Relaxed structures: ZnTiO3

One point defect at a time was put into ZnTiO3: O vacancy; Zn vacancy; O interstitial. The perfect cell has 40 atoms. Its lattice was held, and the atoms relaxed.

A neutral O vacancy in ZnTiO3 (R-3), 40-atom cell, relaxed in r2SCAN:
39
Lattice="0 -5.8557 -4.6248 -5.0712 2.9278 -4.6248 5.0712 2.9278 -4.6248" pbc="T T T"
Ti -0.02 -0.009 -11.818
O -0.732 -1.409 -10.522
O 1.555 0.081 -10.482
O -0.869 1.314 -10.538
Zn 2.477 -1.497 -9.653
Zn -2.484 -1.416 -9.595
Zn 0.001 2.863 -9.583
Zn 0.265 0.394 -8.472
O -1.69 -2.771 -8.057
O 3.377 -2.784 -8.069
O 0.968 -1.542 -8.06
O 3.208 -0.066 -8.064
O -1.562 2.804 -8.05
O -4.093 -1.565 -8.038
O -1.806 -0.064 -8.041
O 0.689 4.284 -8.046
Ti -0.016 -2.89 -7.244
Ti -2.556 1.414 -7.235
Ti 2.671 1.452 -7.144
Ti -2.557 -1.485 -6.665
Ti 2.524 -1.486 -6.67
Ti -0.063 2.945 -6.66
O 1.542 -2.849 -5.852
O -0.855 -1.637 -5.866
O -0.992 1.53 -5.857
O 1.651 2.717 -5.925
O -0.728 -4.326 -5.849
O -3.252 0.051 -5.838
O 1.834 0.055 -5.842
O 4.11 1.54 -5.848
O -3.389 2.782 -5.834
Zn -0.009 -0.014 -5.01
Zn -0.014 -2.958 -4.268
Zn -2.558 1.464 -4.253
Zn 2.521 1.439 -4.22
O 0.842 -1.315 -3.414
O -1.578 -0.104 -3.435
O 0.686 1.386 -3.41
Ti 0.048 0.047 -2.025

A neutral O vacancy in ZnTiO3 (R-3), 40-atom cell, relaxed in PBEsol:
39
Lattice="0 -5.8436 -4.6076 -5.0607 2.9218 -4.6076 5.0607 2.9218 -4.6076" pbc="T T T"
Ti -0.022 -0.003 -11.772
O -0.734 -1.402 -10.482
O -0.87 1.311 -10.508
O 1.546 0.084 -10.441
Zn 2.468 -1.493 -9.623
Zn -2.482 -1.412 -9.558
Zn 0.012 2.833 -9.529
Zn 0.272 0.402 -8.431
O -1.689 -2.766 -8.028
O 3.366 -2.778 -8.048
O -4.085 -1.558 -8.011
O 0.964 -1.538 -8.034
O -1.802 -0.066 -8.012
O 3.196 -0.067 -8.039
O -1.562 2.801 -8.019
O 0.688 4.277 -8.013
Ti -0.019 -2.883 -7.213
Ti -2.552 1.408 -7.204
Ti 2.686 1.446 -7.097
Ti 2.515 -1.486 -6.656
Ti -2.553 -1.481 -6.645
Ti -0.066 2.946 -6.638
O 1.649 2.708 -5.908
O -0.729 -4.318 -5.828
O 1.535 -2.845 -5.832
O -0.852 -1.635 -5.843
O -3.242 0.052 -5.812
O 1.827 0.059 -5.824
O -0.988 1.527 -5.836
O 4.115 1.526 -5.827
O -3.379 2.775 -5.81
Zn -0.011 -0.013 -4.997
Zn -0.017 -2.949 -4.251
Zn 2.514 1.435 -4.2
Zn -2.554 1.459 -4.234
O 0.839 -1.31 -3.404
O -1.574 -0.104 -3.421
O 0.683 1.382 -3.399
Ti 0.053 0.05 -2.024

A neutral Zn vacancy in ZnTiO3 (R-3), 40-atom cell, spin-polarized, relaxed in r2SCAN:
{"group": "R3", "cell": {"a": 10.142, "c": 13.874}, "sites": [["O", "9b", 0.0077, 0.8515, 0.245], ["O", "9b", 0.0078, 0.3216, 0.5827], ["O", "9b", 0.01, 0.8111, 0.5784], ["O", "9b", 0.0151, 0.1748, 0.0867], ["O", "9b", 0.018, 0.6761, 0.0847], ["O", "9b", 0.1591, 0.4823, 0.0888], ["O", "9b", 0.1635, 0.0081, 0.7612], ["O", "9b", 0.1725, 0.1571, 0.9117], ["Ti", "3a", 0, 0, 0.1424], ["Ti", "3a", 0, 0, 0.8422], ["Ti", "9b", 0.003, 0.5045, 0.1471], ["Ti", "9b", 0.1666, 0.8319, 0.1892], ["Zn", "3a", 0, 0, 0.3585], ["Zn", "9b", 0.0026, 0.5014, 0.6404], ["Zn", "9b", 0.0117, 0.5053, 0.3566]]}

A neutral Zn vacancy in ZnTiO3 (R-3), 40-atom cell, spin-polarized, relaxed in PBEsol:
{"group": "R3", "cell": {"a": 10.121, "c": 13.823}, "sites": [["O", "9b", 0.0074, 0.8516, 0.245], ["O", "9b", 0.008, 0.322, 0.5826], ["O", "9b", 0.0098, 0.8107, 0.5787], ["O", "9b", 0.0149, 0.1749, 0.0867], ["O", "9b", 0.0183, 0.6767, 0.0847], ["O", "9b", 0.1591, 0.4824, 0.0889], ["O", "9b", 0.1634, 0.0083, 0.7608], ["O", "9b", 0.1727, 0.157, 0.9115], ["Ti", "3a", 0, 0, 0.1427], ["Ti", "3a", 0, 0, 0.8428], ["Ti", "9b", 0.0024, 0.5041, 0.1475], ["Ti", "9b", 0.1666, 0.8316, 0.1888], ["Zn", "3a", 0, 0, 0.3587], ["Zn", "9b", 0.0026, 0.5016, 0.6401], ["Zn", "9b", 0.0114, 0.5052, 0.3569]]}

A neutral O interstitial in ZnTiO3 (R-3), 40-atom cell, relaxed in r2SCAN:
41
Lattice="0 -5.8557 -4.6248 -5.0712 2.9278 -4.6248 5.0712 2.9278 -4.6248" pbc="T T T"
Ti -0.042 0.008 -11.815
O -0.708 1.946 -10.916
O -0.79 -1.518 -10.481
O 1.432 0.124 -10.465
O -1.152 0.803 -10.187
Zn 2.481 -1.439 -9.697
Zn -2.609 -1.472 -9.649
Zn 0.064 3.154 -9.519
Zn 0.017 -0.014 -8.699
O 3.108 -0.013 -8.186
O -4.068 -1.609 -8.13
O 0.827 1.668 -8.067
O -1.588 2.819 -8.084
O -1.715 -2.794 -8.021
O 3.364 -2.746 -8.043
O 0.953 -1.575 -8.039
O -1.876 -0.113 -7.997
O 0.691 4.361 -8.021
Ti -2.576 1.46 -7.255
Ti 2.512 1.485 -7.264
Ti -0.052 -2.969 -7.213
Ti -2.583 -1.453 -6.667
Ti 2.446 -1.454 -6.73
Ti -0.042 2.895 -6.636
O -0.748 -4.33 -5.868
O 1.457 -2.851 -5.872
O -0.909 -1.636 -5.865
O 1.792 0.069 -5.888
O -1.003 1.512 -5.865
O 4.023 1.626 -5.852
O -3.425 2.736 -5.886
O -3.236 0.092 -5.843
O 1.649 2.775 -5.845
Zn -0.032 -0.04 -5.021
Zn -0.043 -2.974 -4.255
Zn -2.525 1.488 -4.276
Zn 2.499 1.482 -4.265
O 0.808 -1.333 -3.436
O -1.578 -0.082 -3.445
O 0.668 1.379 -3.438
Ti -0.029 -0.002 -2.065

A neutral O interstitial in ZnTiO3 (R-3), 40-atom cell, relaxed in PBEsol:
41
Lattice="0 -5.8436 -4.6076 -5.0607 2.9218 -4.6076 5.0607 2.9218 -4.6076" pbc="T T T"
Ti -0.051 0.011 -11.76
O -0.707 1.935 -10.877
O -0.796 -1.512 -10.444
O 1.425 0.125 -10.418
O -1.154 0.798 -10.147
Zn 2.477 -1.435 -9.663
Zn -2.608 -1.471 -9.613
Zn 0.068 3.157 -9.484
Zn 0.02 -0.012 -8.653
O 3.105 -0.016 -8.156
O -4.057 -1.604 -8.1
O -1.581 2.814 -8.057
O -1.715 -2.788 -7.989
O 3.354 -2.74 -8.017
O 0.951 -1.574 -8.012
O -1.869 -0.114 -7.968
O 0.826 1.668 -8.04
O 0.693 4.354 -7.985
Ti -0.052 -2.965 -7.183
Ti -2.568 1.457 -7.226
Ti 2.509 1.482 -7.234
Ti 2.441 -1.45 -6.71
Ti -2.581 -1.454 -6.645
Ti -0.04 2.893 -6.615
O 1.454 -2.846 -5.85
O 1.79 0.072 -5.865
O -3.416 2.727 -5.863
O -0.746 -4.323 -5.846
O -0.906 -1.634 -5.844
O -3.229 0.092 -5.822
O -1.001 1.509 -5.844
O 4.011 1.621 -5.832
O 1.648 2.77 -5.823
Zn -0.033 -0.041 -5.008
Zn -2.521 1.485 -4.257
Zn -0.039 -2.968 -4.239
Zn 2.494 1.477 -4.248
O 0.808 -1.329 -3.426
O -1.573 -0.082 -3.435
O 0.667 1.375 -3.428
Ti -0.027 -0.003 -2.064
